LaCe2In2 (Imm2)

This crystal was derived from La3In2 (Immm) by replacing 66.7% of the La by Ce in an ordered pattern.

We optimised the atoms and lattice with plane-wave PBEsol in VASP, keeping the symmetry. We then ran r2SCAN (VASP) on the result. For comparison we relaxed it with the machine-learned potential PET-OMat-S.

Computing times, on virtual CPUs of a shared Intel Xeon server
Method | k-points | One run
PBEsol (VASP) | 9×9×9 | 2.7 min on 12 CPUs
r2SCAN (VASP) | 9×9×9 | 16 min on 8 CPUs
PET-OMat-S | n/a | under 1 s on 1 CPU
One run is the wall time to compute the 5-atom cell from scratch, at fixed geometry with those k-points, plus any analysis of its bands, orbitals and charges, which differs between methods.

The density of states is a broadened average over interpolated bands, and can be 20% or more from the value at the Fermi level itself. Bulk LaCe2In2 was computed with parallel spins. At its relaxed geometry under PBEsol, one antiparallel start ends about 15 meV per magnetic atom higher, and no other order was tried.

The crystal is orthorhombic, Imm2 (No. 44), with a = 4.670 Å, b = 7.374 Å, c = 8.301 Å. Its sites are In 4d (0, 0.198, 0.480); Ce 2a (0, 0, 0.072), 2b (1/2, 0, 0.266); La 2b (0, 1/2, 0.203).

Formation energy (eV/atom): PBEsol gives −0.279, PET-OMat-S gives −0.307
Spin moment per atom (μB): PBEsol gives 0.26, r2SCAN gives 0.38
Volume per atom (Å³): PBEsol gives 28.58, PET-OMat-S gives 30.45
Bulk modulus (GPa): PET-OMat-S gives 46
Density of states within 0.4 eV of E_F (states/eV per atom): PBEsol gives 2.67, r2SCAN gives 1.47

It has no band gap in PBEsol, and the states at the Fermi level are mainly Ce f.

At 0 K, PET-OMat-S finds no imaginary vibration in a supercell of 40 atoms.